Relaxed structures: Sn4SSeTe2

In Sn4SSeTe2 at 1.5 GPa, every Sn atom was replaced by Ge, Cd or Hg. Each began in the structure of Sn4SSeTe2, and the atoms and the lattice relaxed at 1.5 GPa within its symmetry.

Sn4SSeTe2 (R-3m), at 1.5 GPa, relaxed in LDA (SIESTA):
{"group": "R-3m", "cell": {"a": 4.259, "c": 41.326}, "sites": [["S", "3b", 0, 0, 0.5], ["Se", "3a", 0, 0, 0], ["Sn", "6c", 0, 0, 0.1306], ["Sn", "6c", 0, 0, 0.3734], ["Te", "6c", 0, 0, 0.248]]}

Ge4SSeTe2 (R-3m), at 1.5 GPa, relaxed in r2SCAN (our DFT code):
{"group": "R-3m", "cell": {"a": 4.036, "c": 39.272}, "sites": [["Ge", "6c", 0, 0, 0.1302], ["Ge", "6c", 0, 0, 0.3732], ["S", "3b", 0, 0, 0.5], ["Se", "3a", 0, 0, 0], ["Te", "6c", 0, 0, 0.2482]]}

Ge4SSeTe2 (R-3m), at 1.5 GPa, relaxed in PBEsol (our DFT code):
{"group": "R-3m", "cell": {"a": 3.993, "c": 38.827}, "sites": [["Ge", "6c", 0, 0, 0.1307], ["Ge", "6c", 0, 0, 0.3732], ["S", "3b", 0, 0, 0.5], ["Se", "3a", 0, 0, 0], ["Te", "6c", 0, 0, 0.248]]}

Ge4SSeTe2 (R-3m), at 1.5 GPa, relaxed in HSE06 (our DFT code):
{"group": "R-3m", "cell": {"a": 4.029, "c": 39.251}, "sites": [["Ge", "6c", 0, 0, 0.1303], ["Ge", "6c", 0, 0, 0.3732], ["S", "3b", 0, 0, 0.5], ["Se", "3a", 0, 0, 0], ["Te", "6c", 0, 0, 0.2482]]}

Ge4SSeTe2 (R-3m), at 1.5 GPa, relaxed in LDA (SIESTA):
{"group": "R-3m", "cell": {"a": 4.009, "c": 38.936}, "sites": [["Ge", "6c", 0, 0, 0.1308], ["Ge", "6c", 0, 0, 0.3735], ["S", "3b", 0, 0, 0.5], ["Se", "3a", 0, 0, 0], ["Te", "6c", 0, 0, 0.2478]]}

Cd4SSeTe2 (R-3m), at 1.5 GPa, relaxed in r2SCAN (our DFT code):
{"group": "R-3m", "cell": {"a": 4.082, "c": 40.328}, "sites": [["Cd", "6c", 0, 0, 0.13], ["Cd", "6c", 0, 0, 0.3729], ["S", "3b", 0, 0, 0.5], ["Se", "3a", 0, 0, 0], ["Te", "6c", 0, 0, 0.2485]]}

Cd4SSeTe2 (R-3m), at 1.5 GPa, relaxed in PBEsol (our DFT code):
{"group": "R-3m", "cell": {"a": 4.013, "c": 40.243}, "sites": [["Cd", "6c", 0, 0, 0.1303], ["Cd", "6c", 0, 0, 0.3727], ["S", "3b", 0, 0, 0.5], ["Se", "3a", 0, 0, 0], ["Te", "6c", 0, 0, 0.2485]]}

Cd4SSeTe2 (R-3m), at 1.5 GPa, relaxed in HSE06 (our DFT code):
{"group": "R-3m", "cell": {"a": 4.083, "c": 40.225}, "sites": [["Cd", "6c", 0, 0, 0.1298], ["Cd", "6c", 0, 0, 0.3731], ["S", "3b", 0, 0, 0.5], ["Se", "3a", 0, 0, 0], ["Te", "6c", 0, 0, 0.2485]]}

Cd4SSeTe2 (R-3m), at 1.5 GPa, relaxed in LDA (SIESTA):
{"group": "R-3m", "cell": {"a": 3.993, "c": 39.792}, "sites": [["Cd", "6c", 0, 0, 0.1306], ["Cd", "6c", 0, 0, 0.3728], ["S", "3b", 0, 0, 0.5], ["Se", "3a", 0, 0, 0], ["Te", "6c", 0, 0, 0.2484]]}

Hg4SSeTe2 (R-3m), at 1.5 GPa, relaxed in r2SCAN (our DFT code):
{"group": "R-3m", "cell": {"a": 4.101, "c": 40.71}, "sites": [["Hg", "6c", 0, 0, 0.1297], ["Hg", "6c", 0, 0, 0.3733], ["S", "3b", 0, 0, 0.5], ["Se", "3a", 0, 0, 0], ["Te", "6c", 0, 0, 0.2486]]}

Hg4SSeTe2 (R-3m), at 1.5 GPa, relaxed in PBEsol (our DFT code):
{"group": "R-3m", "cell": {"a": 4.046, "c": 40.219}, "sites": [["Hg", "6c", 0, 0, 0.1299], ["Hg", "6c", 0, 0, 0.3733], ["S", "3b", 0, 0, 0.5], ["Se", "3a", 0, 0, 0], ["Te", "6c", 0, 0, 0.2486]]}

Hg4SSeTe2 (R-3m), at 1.5 GPa, relaxed in HSE06 (our DFT code):
{"group": "R-3m", "cell": {"a": 4.081, "c": 40.809}, "sites": [["Hg", "6c", 0, 0, 0.1298], ["Hg", "6c", 0, 0, 0.3731], ["S", "3b", 0, 0, 0.5], ["Se", "3a", 0, 0, 0], ["Te", "6c", 0, 0, 0.2486]]}

Hg4SSeTe2 (R-3m), at 1.5 GPa, relaxed in LDA (SIESTA):
{"group": "R-3m", "cell": {"a": 4.007, "c": 40.21}, "sites": [["Hg", "6c", 0, 0, 0.1303], ["Hg", "6c", 0, 0, 0.373], ["S", "3b", 0, 0, 0.5], ["Se", "3a", 0, 0, 0], ["Te", "6c", 0, 0, 0.2485]]}
